Relaxed structures: Ti2CoNi2Si4

Films of Ti2CoNi2Si4 with (11-20) faces were cut to different thicknesses. Each has the bulk's composition, and bare surfaces. Indices refer to the conventional cell of the ordered crystal (P3m1). The in-plane lattice was held at the bulk's, and all atoms relaxed.

The (11-20) surface of Ti2CoNi2Si4 (P3m1), 3.8 Å film, relaxed in r2SCAN:
18
Lattice="9.6088 0 0 0 6.6754 0 0 0 14.9213" pbc="T T F"
Ti 8.897 1.035 6.4
Ti 2.404 3.322 6.524
Si 0.832 5.473 6.493
Ni 3.145 5.715 6.459
Si 4.049 1.197 6.593
Ni 0.014 3.307 6.623
Co 6.344 1.125 6.688
Si 5.406 5.762 6.664
Si 7.346 3.102 6.843
Si 7.346 6.44 8.078
Co 6.344 4.463 8.234
Si 5.406 2.425 8.258
Si 4.049 4.534 8.328
Ni 0.014 6.645 8.298
Si 0.832 2.136 8.428
Ti 2.404 6.659 8.397
Ni 3.145 2.378 8.462
Ti 8.897 4.372 8.521

The (11-20) surface of Ti2CoNi2Si4 (P3m1), 3.8 Å film, relaxed in PBEsol:
18
Lattice="9.5761 0 0 0 6.6556 0 0 0 14.9213" pbc="T T F"
Ti 8.855 1.03 6.409
Ni 3.135 5.698 6.447
Ti 2.402 3.321 6.543
Si 0.829 5.456 6.507
Si 4.032 1.199 6.588
Ni 0.014 3.297 6.618
Si 5.398 5.729 6.638
Co 6.323 1.121 6.681
Si 7.318 3.099 6.828
Si 7.318 6.427 8.094
Co 6.323 4.448 8.24
Si 5.398 2.401 8.283
Si 4.032 4.527 8.333
Ni 0.014 6.625 8.304
Si 0.829 2.128 8.415
Ti 2.402 6.649 8.379
Ni 3.135 2.371 8.475
Ti 8.855 4.358 8.512

The (11-20) surface of Ti2CoNi2Si4 (P3m1), 3.8 Å film, relaxed in r2SCAN+rVV10:
18
Lattice="9.589 0 0 0 6.6629 0 0 0 14.9213" pbc="T T F"
Ti 8.876 1.035 6.394
Ti 2.399 3.314 6.519
Si 0.83 5.463 6.494
Ni 3.139 5.703 6.461
Si 4.041 1.192 6.597
Ni 0.01 3.304 6.626
Co 6.332 1.124 6.68
Si 5.402 5.744 6.653
Si 7.326 3.105 6.838
Si 7.326 6.436 8.084
Co 6.332 4.456 8.241
Si 5.402 2.412 8.268
Si 4.041 4.523 8.324
Ni 0.01 6.635 8.295
Si 0.83 2.132 8.427
Ti 2.399 6.645 8.403
Ni 3.139 2.372 8.46
Ti 8.876 4.366 8.528

The (11-20) surface of Ti2CoNi2Si4 (P3m1), 5.8 Å film, relaxed in r2SCAN:
27
Lattice="9.6088 0 0 0 6.6754 0 0 0 16.8425" pbc="T T F"
Ti 8.857 1.024 6.429
Ti 2.375 3.311 6.449
Si 0.857 5.508 6.432
Si 4.088 1.111 6.609
Co 6.342 1.137 6.634
Ni 9.604 3.317 6.552
Ni 3.229 5.598 6.559
Si 5.495 5.704 6.712
Si 7.306 3.136 6.766
Ti 2.329 0.019 8.421
Si 7.192 0.045 8.421
Ni 9.569 0.066 8.421
Si 0.781 2.247 8.421
Ni 3.161 2.343 8.421
Si 5.518 2.259 8.421
Co 6.379 4.444 8.421
Si 4.047 4.466 8.421
Ti 8.852 4.523 8.421
Si 7.306 3.136 10.076
Si 5.495 5.704 10.131
Si 4.088 1.111 10.234
Co 6.342 1.137 10.209
Ni 9.604 3.317 10.29
Ni 3.229 5.598 10.283
Ti 8.857 1.024 10.414
Ti 2.375 3.311 10.394
Si 0.857 5.508 10.411

The (11-20) surface of Ti2CoNi2Si4 (P3m1), 5.8 Å film, relaxed in PBEsol:
27
Lattice="9.5761 0 0 0 6.6556 0 0 0 16.8425" pbc="T T F"
Ti 8.819 1.027 6.433
Ti 2.37 3.301 6.452
Ni 9.572 3.31 6.549
Si 0.859 5.487 6.461
Si 4.068 1.107 6.607
Co 6.325 1.13 6.631
Ni 3.215 5.58 6.555
Si 5.483 5.674 6.7
Si 7.282 3.131 6.768
Ti 2.324 0.025 8.421
Si 7.175 0.051 8.421
Ni 9.536 0.067 8.421
Si 0.777 2.246 8.421
Si 5.498 2.246 8.421
Ni 3.148 2.336 8.421
Co 6.357 4.432 8.421
Si 4.019 4.461 8.421
Ti 8.822 4.507 8.421
Si 7.282 3.131 10.074
Si 5.483 5.674 10.143
Si 4.068 1.107 10.235
Co 6.325 1.13 10.212
Ni 9.572 3.31 10.294
Ni 3.215 5.58 10.287
Ti 8.819 1.027 10.409
Ti 2.37 3.301 10.391
Si 0.859 5.487 10.381

The (11-20) surface of Ti2CoNi2Si4 (P3m1), 5.8 Å film, relaxed in r2SCAN+rVV10:
27
Lattice="9.589 0 0 0 6.6629 0 0 0 16.8425" pbc="T T F"
Ti 8.837 1.022 6.428
Ti 2.372 3.302 6.447
Si 0.855 5.498 6.434
Si 4.079 1.107 6.611
Co 6.331 1.135 6.631
Ni 9.583 3.313 6.552
Ni 3.223 5.586 6.56
Si 5.489 5.687 6.705
Si 7.286 3.137 6.761
Ti 2.323 0.019 8.421
Si 7.175 0.047 8.421
Ni 9.547 0.067 8.421
Si 0.778 2.245 8.421
Ni 3.153 2.338 8.421
Si 5.509 2.254 8.421
Co 6.366 4.437 8.421
Si 4.038 4.459 8.421
Ti 8.834 4.515 8.421
Si 7.286 3.137 10.082
Si 5.489 5.687 10.137
Si 4.079 1.107 10.232
Co 6.331 1.135 10.211
Ni 9.583 3.313 10.29
Ni 3.223 5.586 10.283
Ti 8.837 1.022 10.415
Ti 2.372 3.302 10.396
Si 0.855 5.498 10.409

The (11-20) surface of Ti2CoNi2Si4 (P3m1), 7.7 Å film, relaxed in r2SCAN:
36
Lattice="9.6088 0 0 0 6.6754 0 0 0 18.7638" pbc="T T F"
Ti 8.821 1.021 6.419
Si 0.864 5.465 6.445
Ti 2.414 3.292 6.457
Ni 3.229 5.604 6.516
Si 4.104 1.114 6.619
Co 6.347 1.131 6.625
Ni 9.589 3.312 6.551
Si 5.51 5.674 6.689
Si 7.271 3.146 6.764
Ti 2.352 0.044 8.363
Si 7.165 0.018 8.422
Ni 9.584 0.037 8.38
Si 0.811 2.252 8.381
Ni 3.229 2.297 8.447
Co 6.369 4.445 8.428
Si 4.037 4.48 8.399
Ti 8.815 4.489 8.428
Si 5.578 2.242 8.472
Co 6.369 1.108 10.336
Ti 8.815 1.151 10.335
Si 7.165 3.356 10.342
Ni 3.229 5.635 10.317
Si 5.578 5.579 10.291
Si 4.037 1.142 10.365
Ti 2.352 3.382 10.401
Ni 9.584 3.375 10.384
Si 0.811 5.59 10.383
Si 7.271 6.484 12
Si 5.51 2.337 12.075
Si 4.104 4.452 12.145
Co 6.347 4.468 12.138
Ni 3.229 2.266 12.247
Ni 9.589 6.649 12.213
Si 0.864 2.128 12.319
Ti 8.821 4.359 12.345
Ti 2.414 6.63 12.307

The (11-20) surface of Ti2CoNi2Si4 (P3m1), 7.7 Å film, relaxed in PBEsol:
36
Lattice="9.5761 0 0 0 6.6556 0 0 0 18.7638" pbc="T T F"
Ti 8.782 1.024 6.428
Ti 2.404 3.278 6.464
Si 0.866 5.446 6.478
Ni 3.211 5.587 6.516
Si 4.086 1.111 6.615
Co 6.329 1.123 6.633
Ni 9.558 3.301 6.55
Si 5.494 5.646 6.679
Si 7.251 3.141 6.761
Ti 2.345 0.049 8.369
Si 7.151 0.02 8.43
Ni 9.551 0.038 8.381
Si 0.807 2.251 8.389
Ni 3.217 2.293 8.449
Co 6.348 4.431 8.426
Si 4.012 4.472 8.399
Ti 8.788 4.474 8.429
Si 5.561 2.232 8.48
Co 6.348 1.104 10.337
Ti 8.788 1.146 10.335
Si 7.151 3.347 10.334
Ni 3.217 5.621 10.314
Si 5.561 5.56 10.284
Si 4.012 1.144 10.365
Ti 2.345 3.377 10.395
Ni 9.551 3.366 10.382
Si 0.807 5.578 10.375
Si 7.251 6.469 12.003
Si 5.494 2.319 12.085
Si 4.086 4.439 12.149
Co 6.329 4.451 12.131
Ni 3.211 2.259 12.248
Ni 9.558 6.629 12.213
Si 0.866 2.118 12.286
Ti 8.782 4.351 12.336
Ti 2.404 6.606 12.3

The (11-20) surface of Ti2CoNi2Si4 (P3m1), 7.7 Å film, relaxed in r2SCAN+rVV10:
36
Lattice="9.589 0 0 0 6.6629 0 0 0 18.7638" pbc="T T F"
Ti 8.802 1.02 6.419
Si 0.861 5.456 6.448
Ti 2.411 3.282 6.456
Ni 3.222 5.592 6.519
Si 4.096 1.11 6.62
Co 6.336 1.129 6.624
Ni 9.568 3.306 6.553
Si 5.504 5.658 6.686
Si 7.253 3.148 6.76
Ti 2.347 0.044 8.366
Si 7.15 0.02 8.423
Ni 9.563 0.038 8.381
Si 0.808 2.25 8.383
Ni 3.222 2.292 8.448
Co 6.356 4.438 8.431
Si 4.027 4.472 8.4
Ti 8.796 4.48 8.431
Si 5.568 2.237 8.473
Co 6.356 1.106 10.333
Ti 8.796 1.149 10.333
Si 7.15 3.351 10.341
Ni 3.222 5.624 10.316
Si 5.568 5.568 10.291
Si 4.027 1.14 10.364
Ti 2.347 3.375 10.398
Ni 9.563 3.37 10.383
Si 0.808 5.581 10.381
Si 7.253 6.479 12.004
Si 5.504 2.326 12.078
Si 4.096 4.442 12.144
Co 6.336 4.46 12.14
Ni 3.222 2.26 12.245
Ni 9.568 6.638 12.211
Si 0.861 2.124 12.315
Ti 8.802 4.352 12.345
Ti 2.411 6.613 12.308
